Crystal record: K4Ag2SbBi (Amm2)

The starting structure is that of K2AgBi (C222_1), with half of the Bi replaced by Sb in one ordered arrangement.

How was it computed?
PBE: plane-wave DFT (GPAW), gave the structure
HSE06: hybrid DFT (VASP), at the PBE geometry
PET-MAD-S 1.6: machine-learned potential, relaxed for itself
r2SCAN+rVV10: meta-GGA DFT (VASP), at the PBE geometry

Computing times, on virtual CPUs of a shared server
Method | k-points | One run
PBE (GPAW) | 4×4×4 | 4.2 min on 2 CPUs
r2SCAN+rVV10 (VASP) | 4×4×4 | not given
HSE06 (VASP) | 2×2×2 | not given
PET-MAD-S 1.6 | n/a | under 1 s on 1 CPU
One run is the wall time to compute the 8-atom cell from scratch, at fixed geometry with those k-points, plus any analysis of its bands, orbitals and charges, which differs between methods.

Spin-orbit coupling is left out of the properties listed below, though the crystal holds Bi.

Where are the atoms?
The crystal is orthorhombic (Amm2). Its primitive cell in extended XYZ format, in Å:
8
Lattice="6.4159 0 0 0 5.3397 4.2008 0 -5.3397 4.2008" pbc="T T T"
K 3.208 3.512 2.903
K 0 -3.472 5.449
K 3.208 -3.512 2.903
K 0 3.472 5.449
Ag 1.583 0 4.243
Ag 4.833 0 4.243
Sb 0 0 6.459
Bi 3.208 0 1.958

What does the calculation predict?
Property | Method and value
Band gap (eV) | PBE gives 0.98, HSE06 gives 1.50, r2SCAN+rVV10 gives 1.29
Formation energy (eV/atom) | PBE gives −0.384, PET-MAD-S 1.6 gives −0.474
Volume per atom (Å³) | PBE gives 35.98, PET-MAD-S 1.6 gives 34.94
Bulk modulus (GPa) | PET-MAD-S 1.6 gives 17
Harmonic-mean electron mass (m_e) | PBE gives 0.209, r2SCAN+rVV10 gives 0.254
Harmonic-mean hole mass (m_e) | PBE gives 1.29, r2SCAN+rVV10 gives 1.34

In PBE the gap is indirect; the valence edge is mainly Sb p and Bi p.

What is known of its stability?
At 0 K, PET-MAD-S 1.6 finds no imaginary vibration in a supercell of 64 atoms.